Hexagonal MoRuGe2 from first principles

This crystal was derived from MoRuC2 (P-6m2; itself made from MoN by substitution) by replacing C by Ge.

Method
The geometry is from PBEsol (VASP, 520 eV cutoff) under symmetry constraints. Values from r2SCAN (GPAW) follow a separate relaxation.

Computing times, on virtual CPUs of a shared server
Method | k-points | One run
PBEsol (VASP) | 13×13×6 | not given
r2SCAN (GPAW) | 13×13×6 | 4.2 min on 2 CPUs
One run is the wall time to compute the 4-atom cell from scratch, at fixed geometry with those k-points, plus any analysis of its bands, orbitals and charges, which differs between methods.

The cell's proportions changed by 33% as it relaxed. A machine-learned potential finds that this structure, once disturbed, distorts and gains at least 16 meV per atom. The plasma energy is the unscreened one, from the bands' slopes on the Fermi surface, which was sampled on a fine grid of its own, and not on the k-mesh. It is not the plasmon's energy, which is shifted by transitions between bands. Among metals that have been measured, Drude fits to optical data mostly come within 10% of such values for simple and noble metals. They are up to about 40% lower for transition metals and their compounds, and lower still for strongly correlated ones. The mean over directions is a root mean square. The product ρλ of resistivity and mean free path follows from the Fermi surface alone, which was sampled on a fine grid of its own, and not on the k-mesh. It assumes one mean free path λ for all electrons, and gives neither ρ nor λ by itself. The smaller it is, the less resistivity a thin film's or wire's surfaces add. As a guide to real films it is rough: among metals that have been measured, fits to resistivity against thickness match it for some, and are larger for most, at times tenfold. The mean over directions is a harmonic one, and can be far from the value in any one direction: here the values in the basal plane and along c differ by a factor of up to 1.6.

Properties
Property | PBEsol | r2SCAN
Formation energy (eV/atom) | −0.128 | −0.057
Volume per atom (Å³) | 14.72 | 14.96
Drude plasma energy (mean over directions), in eV | 5.79 | n/a
Resistivity times mean free path, ρλ (mean over directions), in 10⁻¹⁶ Ω m² | 7.73 | n/a

It has no band gap in PBEsol, and the states at the Fermi level are mainly Mo d and Ru d. The machine-learned potential MACE-MPA-0 has no result, as it relaxes the crystal to another structure.

Stability
At 0 K, PBEsol finds no imaginary vibration at the zone centre.

Structure
The crystal is hexagonal (P-6m2). Its primitive cell in JSON:
{"lattice_angstrom": [[2.9823, 0.0, 0.0], [-1.4911, 2.5827, 0.0], [0.0, 0.0, 7.642]], "species": ["Ge", "Ge", "Mo", "Ru"], "fractional": [[0.6667, 0.3333, 0.2412], [0.6667, 0.3333, 0.7588], [0.0, 0.0, 0.5], [0.0, 0.0, 0.0]]}